Relaxed structures: BiSbTe3

Sheets with different numbers of (100) layers were taken from layered BiSbTe3, stacked as in the bulk. Indices refer to the conventional cell of the ordered crystal (C2/m). On the hexagonal axes of the simpler crystal in which Sb and Bi aren't told apart, (100) is of the type {0001}. Each sheet stands free in vacuum, and its atoms and in-plane lattice relaxed.

A sheet of BiSbTe3 (C2/m), 1 layer, relaxed in PBE+D3(BJ) (VASP):
10
Lattice="7.4533 0 0 0 4.2905 0 0 0 20.4377" pbc="T T F"
Te 5.047 0 6.505
Te 1.153 2.145 6.45
Bi 2.477 0 8.178
Sb 6.222 2.145 8.235
Te 0 0 10.219
Te 3.727 2.145 10.219
Sb 1.232 2.145 12.203
Bi 4.977 0 12.26
Te 2.406 0 13.933
Te 6.301 2.145 13.987

A sheet of BiSbTe3 (C2/m), 2 layers, relaxed in PBE+D3(BJ) (VASP):
20
Lattice="7.4785 0 0 0 4.3055 0 0 0 30.4676" pbc="T T F"
Te 1.144 2.153 6.419
Te 5.068 0 6.484
Bi 2.475 0 8.129
Sb 6.235 2.153 8.21
Te 0.011 0 10.188
Te 3.726 2.153 10.168
Bi 4.982 0 12.183
Sb 1.236 2.153 12.171
Te 2.433 0 13.911
Te 6.297 2.153 13.917
Te 7.426 0 16.551
Te 3.812 2.153 16.557
Sb 5.008 0 18.297
Bi 1.262 2.153 18.285
Te 2.518 0 20.299
Te 6.233 2.153 20.279
Sb 0.009 0 22.258
Bi 3.769 2.153 22.339
Te 5.101 0 24.048
Te 1.176 2.153 23.984
